Computed properties of BaSrNi2S6 (P-6m2)

This crystal was modelled from BaNiO3 (P63mc) by replacing O by S, then making a 1 + 1 superlattice of Ba and Sr (0001) planes.

How was it computed?
Structure relaxed by r2SCAN in our DFT code. Also run on that structure: OFR2 (VASP). Relaxed separately: PBEsol (our DFT code) and the machine-learned potential PET-OMat-S.

Computing times, on virtual CPUs of a shared AMD EPYC server
Method | k-points | One run
r2SCAN (our DFT code) | 6×6×6 | 77 s on 1 CPU
r2SCAN (VASP) | 6×6×6 | not given
PBEsol (our DFT code) | 6×6×6 | 50 s on 1 CPU
OFR2 (VASP) | 6×6×6 | not given
r2SCAN (our DFT code, second run) | 6×6×6 | 48 s on 1 CPU
HSE06 (our DFT code) | 6×6×6 | 1.9 min on 6 CPUs
MN12-SX (VASP) | 6×6×6 | not given
PET-OMat-S | n/a | under 1 s on 1 CPU
PBEsol+DMFT (w2dynamics) | 6×6×6 | not given
One run is the wall time to compute the 10-atom cell from scratch, at fixed geometry with those k-points, plus any analysis of its bands, orbitals and charges, which differs between methods. MN12-SX (VASP) takes its exact exchange from every second k-point along each axis. DMFT's k-points and times are for primitive cells, which can have fewer atoms, and one run covers its bands and all the iterations of its loop.

A machine-learned potential finds that this structure, once disturbed, distorts and gains at least 25 meV per atom. The properties listed below are for a state with no moment on Ni. The formation energy's elemental references include the S8 molecule. OFR2 is an orbital-free form of r2SCAN, made for metals, which takes the density's Laplacian in place of the kinetic energy density. The density of states is a broadened average over interpolated bands, and can be 20% or more from the value at the Fermi level itself.

Where are the atoms?
The crystal is hexagonal, P-6m2 (No. 187), with a = 6.507 Å, c = 5.730 Å. Its sites are S 3k (0.3155, 0.1578, 1/2), 3j (0.1565, 0.3129, 0); Ni 2g (0, 0, 0.251); Sr 1e (2/3, 1/3, 0); Ba 1d (1/3, 2/3, 1/2).

What is known of its stability?
At 0 K, PBEsol finds it unstable, with imaginary vibration at the zone centre (down to 46i cm⁻¹).

What does the calculation predict?
Formation energy (eV/atom): r2SCAN gives −1.082, PBEsol gives −0.956, PET-OMat-S gives −0.875
Volume per atom (Å³): r2SCAN gives 21.01, PBEsol gives 19.84, PET-OMat-S gives 21.17
Density of states within 0.4 eV of E_F (states/eV per atom): r2SCAN gives 0.37, PBEsol gives 0.54, OFR2 gives 0.43

It has no band gap in r2SCAN, and the states at the Fermi level are mainly S p and Ni d. Dynamical mean-field theory (PBEsol+DMFT in w2dynamics; U = 8.5 eV and J = 0.93 eV on Ni d; a static U of 3 eV on S p) describes the paramagnet at 600 K. Such results depend on U and J, and some true Mott insulators stay metals. The paramagnet is a semimetal, or has a gap too narrow to survive at this temperature. It has no large unscreened d moment.